Sr2Sb2O5 (C2/m)

Sr2Sb2O5 was derived from Sr2Sc2O5 (C2/m) by replacing Sc by Sb.

We optimised the atoms and lattice with plane-wave HSE06 in our DFT code, keeping the symmetry. For comparison we relaxed it with r2SCAN (our DFT code) and the machine-learned potential MACE-MPA-0.

Computing times, on virtual CPUs of a shared AMD EPYC server
Method | k-points | One run
HSE06 (our DFT code) | 6×6×4 | 91 s on 2 CPUs
r2SCAN (our DFT code) | 7×7×5 | 90 s on 1 CPU
SCAN (VASP) | 7×7×5 | not given
HISS (our DFT code) | 4×4×3 | 78 s on 1 CPU
MACE-MPA-0 | n/a | under 1 s on 1 CPU
One run is the wall time to compute the 9-atom cell from scratch, at fixed geometry with those k-points, plus any analysis of its bands, orbitals and charges, which differs between methods. Semilocal runs correct the energies, forces and stresses of HSE06 (our DFT code) and HISS (our DFT code) for a coarse k-mesh, and a single run's time leaves them out.

The cell's proportions changed by 39% as it relaxed. Spin-orbit coupling is left out of the properties listed below, though the crystal holds Sb.

Property | HSE06 | r2SCAN | MACE-MPA-0
Band gap (eV) | 2.58 | 1.73 | n/a
Formation energy (eV/atom) | −1.880 | −2.048 | −2.092
Volume per atom (Å³) | 18.37 | 17.99 | 18.50
Bulk modulus (GPa) | n/a | n/a | 37
Shear modulus (GPa) | n/a | n/a | 21
Debye temperature from elasticity (K) | n/a | n/a | 256

Local-orbital LDA in the program SIESTA disagrees on the bulk modulus, giving 70 GPa.

At 0 K, HSE06 finds no imaginary vibration at the zone centre, though local-orbital LDA in the program SIESTA finds a vibration that is very soft or unstable.

The crystal is monoclinic (C2/m). Its primitive cell in extended XYZ format, in Å:
9
Lattice="7.4487 -1.9002 -0.5618 7.4487 1.9002 -0.5618 -3.6178 0 6.1149" pbc="T T T"
O 0 0 0
O 0.685 0 3.287
O 10.594 0 1.705
O 4.429 0 -0.033
O 6.851 0 5.024
Sb -0.706 0 4.634
Sb 11.986 0 0.358
Sr 3.028 0 4.093
Sr 8.251 0 0.898

Sb has 4 O at 1.94 to 2.13 Å.